Li4Ba2AsP3 (Amm2)

This crystal was built from Li2BaAs2 (I4/mmm) by replacing 75% of the As by P in an ordered pattern.

Method
PBEsol: plane-wave DFT (GPAW), gave the structure
HSE06: hybrid DFT (VASP), relaxed for itself
PET-OMAD-S: machine-learned potential, relaxed for itself
r2SCAN: meta-GGA DFT (GPAW), relaxed for itself

Computing times, on virtual CPUs of a shared Intel Xeon server
Method | k-points | One run
PBEsol (GPAW) | 5×5×4 | 65 s on 2 CPUs
r2SCAN (GPAW) | 5×5×4 | 3.2 min on 2 CPUs
HSE06 (VASP) | 3×3×3 | not given
PET-OMAD-S | n/a | under 1 s on 1 CPU
One run is the wall time to compute the 10-atom cell from scratch, at fixed geometry with those k-points, plus any analysis of its bands, orbitals and charges, which differs between methods. Semilocal runs correct the energies, forces and stresses of HSE06 (VASP) for a coarse k-mesh, and a single run's time leaves them out.

The formation energy's elemental references include orthorhombic P. The HSE06 k-mesh is coarse, which can put its gap about 0.1 eV off.

Structure
The crystal is orthorhombic (Amm2). Its primitive cell in POSCAR format:
Li4Ba2AsP3
1.0
-2.217 -2.217 -5.0968
2.217 2.217 -5.0968
4.437 -4.437 0
Li P As Ba
4 3 1 2
Direct
0.5046 0.9931 0.745
0.9931 0.5046 0.255
0.9931 0.5046 0.745
0.5046 0.9931 0.255
0.1134 0.1134 0.5
0.6186 0.6186 0
0.8889 0.8889 0.5
0.3823 0.3823 0
0.0027 0.0027 0
0.4986 0.4986 0.5

Stability
At 0 K, PBEsol finds no imaginary vibration at the zone centre. Its PBEsol energy of mixing from Li2BaAs2 and Li2BaP2 in the I4/mmm structure is +5 meV/atom.

Properties
Property | PBEsol | HSE06 | PET-OMAD-S | r2SCAN
Band gap (eV) | 0.10 | 0.85 | n/a | 0.57
Formation energy (eV/atom) | −0.859 | −0.955 | −0.878 | −0.984
Volume per atom (Å³) | 20.05 | 20.23 | 19.86 | 20.73
Bulk modulus (GPa) | 46 | n/a | 43 | 45
Harmonic-mean electron mass (m_e) | n/a | 0.382 | n/a | n/a
Harmonic-mean hole mass (m_e) | n/a | 0.44 | n/a | 0.45
Shear modulus (GPa) | 41 | n/a | 39 | 40